Relaxed structures: Ti7IrSi8

Biaxial strain was applied to Ti7IrSi8 in the (001) plane. Positive strain is tensile. Indices refer to the conventional cell of the ordered crystal (Pm). The atoms and the rest of the lattice relaxed, so that the only stress is the imposed one.

Ti7IrSi8 (Pm), -1% biaxial strain in the (001) plane, relaxed in PBEsol (VASP):
{"group": "Pm", "cell": {"a": 4.891, "b": 3.652, "c": 12.726, "beta": 90.93}, "sites": [["Ir", "1b", 0.1203, 0.5, 0.9153], ["Si", "1a", 0.146, 0, 0.2702], ["Si", "1a", 0.1495, 0, 0.7798], ["Si", "1a", 0.3376, 0, 0.0138], ["Si", "1a", 0.3606, 0, 0.5233], ["Si", "1b", 0.645, 0.5, 0.9733], ["Si", "1b", 0.6522, 0.5, 0.4793], ["Si", "1b", 0.8501, 0.5, 0.2272], ["Si", "1b", 0.8588, 0.5, 0.7301], ["Ti", "1a", 0.6316, 0, 0.3382], ["Ti", "1a", 0.6417, 0, 0.8393], ["Ti", "1a", 0.853, 0, 0.0862], ["Ti", "1a", 0.8796, 0, 0.5925], ["Ti", "1b", 0.133, 0.5, 0.4112], ["Ti", "1b", 0.3634, 0.5, 0.1568], ["Ti", "1b", 0.3776, 0.5, 0.6635]]}

Ti7IrSi8 (Pm), -0.5% biaxial strain in the (001) plane, relaxed in PBEsol (VASP):
{"group": "Pm", "cell": {"a": 4.916, "b": 3.671, "c": 12.656, "beta": 90.95}, "sites": [["Ir", "1b", 0.1201, 0.5, 0.9152], ["Si", "1a", 0.145, 0, 0.2704], ["Si", "1a", 0.1493, 0, 0.7802], ["Si", "1a", 0.3378, 0, 0.0135], ["Si", "1a", 0.3615, 0, 0.5238], ["Si", "1b", 0.6449, 0.5, 0.973], ["Si", "1b", 0.6515, 0.5, 0.4792], ["Si", "1b", 0.8504, 0.5, 0.227], ["Si", "1b", 0.8599, 0.5, 0.7299], ["Ti", "1a", 0.6311, 0, 0.3378], ["Ti", "1a", 0.6422, 0, 0.8389], ["Ti", "1a", 0.8527, 0, 0.0856], ["Ti", "1a", 0.8799, 0, 0.592], ["Ti", "1b", 0.1328, 0.5, 0.4119], ["Ti", "1b", 0.3631, 0.5, 0.157], ["Ti", "1b", 0.3778, 0.5, 0.6646]]}

Ti7IrSi8 (Pm), +0.5% biaxial strain in the (001) plane, relaxed in PBEsol (VASP):
{"group": "Pm", "cell": {"a": 4.965, "b": 3.707, "c": 12.525, "beta": 91.01}, "sites": [["Ir", "1b", 0.1201, 0.5, 0.9152], ["Si", "1a", 0.1433, 0, 0.2706], ["Si", "1a", 0.149, 0, 0.7811], ["Si", "1a", 0.3381, 0, 0.0131], ["Si", "1a", 0.3629, 0, 0.5245], ["Si", "1b", 0.645, 0.5, 0.9724], ["Si", "1b", 0.6503, 0.5, 0.4791], ["Si", "1b", 0.8506, 0.5, 0.2267], ["Si", "1b", 0.8618, 0.5, 0.7297], ["Ti", "1a", 0.6303, 0, 0.3369], ["Ti", "1a", 0.6433, 0, 0.8381], ["Ti", "1a", 0.8519, 0, 0.0844], ["Ti", "1a", 0.8804, 0, 0.5913], ["Ti", "1b", 0.1325, 0.5, 0.4129], ["Ti", "1b", 0.3624, 0.5, 0.1575], ["Ti", "1b", 0.3779, 0.5, 0.6665]]}

Ti7IrSi8 (Pm), +1% biaxial strain in the (001) plane, relaxed in PBEsol (VASP):
{"group": "Pm", "cell": {"a": 4.99, "b": 3.726, "c": 12.463, "beta": 91.04}, "sites": [["Ir", "1b", 0.1198, 0.5, 0.9153], ["Si", "1a", 0.1426, 0, 0.2707], ["Si", "1a", 0.1489, 0, 0.7816], ["Si", "1a", 0.3382, 0, 0.0129], ["Si", "1a", 0.3635, 0, 0.5248], ["Si", "1b", 0.645, 0.5, 0.9722], ["Si", "1b", 0.6499, 0.5, 0.479], ["Si", "1b", 0.8508, 0.5, 0.2265], ["Si", "1b", 0.8627, 0.5, 0.7296], ["Ti", "1a", 0.6301, 0, 0.3365], ["Ti", "1a", 0.6438, 0, 0.8377], ["Ti", "1a", 0.8515, 0, 0.0839], ["Ti", "1a", 0.8807, 0, 0.5909], ["Ti", "1b", 0.1324, 0.5, 0.4134], ["Ti", "1b", 0.362, 0.5, 0.1576], ["Ti", "1b", 0.378, 0.5, 0.6673]]}

Ti7IrSi8 (Pm), +1% biaxial strain in the (001) plane, other dimensions held, relaxed in PBEsol (VASP):
{"group": "Pm", "cell": {"a": 4.99, "b": 3.726, "c": 12.588, "beta": 90.98}, "sites": [["Ir", "1b", 0.1195, 0.5, 0.9153], ["Si", "1a", 0.1431, 0, 0.2705], ["Si", "1a", 0.1491, 0, 0.7816], ["Si", "1a", 0.3374, 0, 0.0126], ["Si", "1a", 0.3631, 0, 0.5246], ["Si", "1b", 0.6453, 0.5, 0.9723], ["Si", "1b", 0.6504, 0.5, 0.4791], ["Si", "1b", 0.8506, 0.5, 0.2266], ["Si", "1b", 0.8624, 0.5, 0.7299], ["Ti", "1a", 0.6302, 0, 0.3369], ["Ti", "1a", 0.6438, 0, 0.8382], ["Ti", "1a", 0.8514, 0, 0.0844], ["Ti", "1a", 0.8805, 0, 0.5915], ["Ti", "1b", 0.1326, 0.5, 0.4128], ["Ti", "1b", 0.3622, 0.5, 0.1572], ["Ti", "1b", 0.3785, 0.5, 0.6665]]}
